Crystal record: Co4NbZrSi4 (C2/m)

Co4NbZrSi4 was built from Co4HfZrSi4 (C2/m; itself made from Co2HfSi2 by substitution) by replacing Hf by Nb.

PBEsol: plane-wave DFT (VASP), gave the structure
MACE-MPA-0: machine-learned potential, relaxed for itself

Computing times, on virtual CPUs of a shared server
Method | k-points | One run
PBEsol (VASP) | 10×10×5 | 1.9 min on 4 CPUs
MACE-MPA-0 | n/a | under 1 s on 1 CPU
One run is the wall time to compute the 10-atom cell from scratch, at fixed geometry with those k-points, plus any analysis of its bands, orbitals and charges, which differs between methods.

The density of states is a broadened average over interpolated bands, and can be 20% or more from the value at the Fermi level itself. The properties listed below are for a state with no moment on Co.

data_Co4NbZrSi4
_symmetry_space_group_name_H-M 'C2/m'
_symmetry_Int_Tables_number 12
_cell_length_a 10.292
_cell_length_b 3.645
_cell_length_c 7.301
_cell_angle_alpha 90
_cell_angle_beta 110.74
_cell_angle_gamma 90
loop_
_atom_site_label
_atom_site_fract_x
_atom_site_fract_y
_atom_site_fract_z
Si1 0.3817 0 0.186
Si2 0.6227 0 0.3068
Co1 0.2525 0 0.3743
Co2 0.7523 0 0.1241
Zr1 0 0 0.5
Nb1 0 0 0

Property | Method and value
Formation energy (eV/atom) | PBEsol gives −0.764, MACE-MPA-0 gives −0.690
Volume per atom (Å³) | PBEsol gives 12.81, MACE-MPA-0 gives 12.98
Bulk modulus (GPa) | MACE-MPA-0 gives 213
Density of states at E_F (states/eV per atom) | PBEsol gives 0.50

It has no band gap in PBEsol, and the states at the Fermi level are mainly Co d.

At 0 K, MACE-MPA-0 finds no imaginary vibration in a supercell of 80 atoms.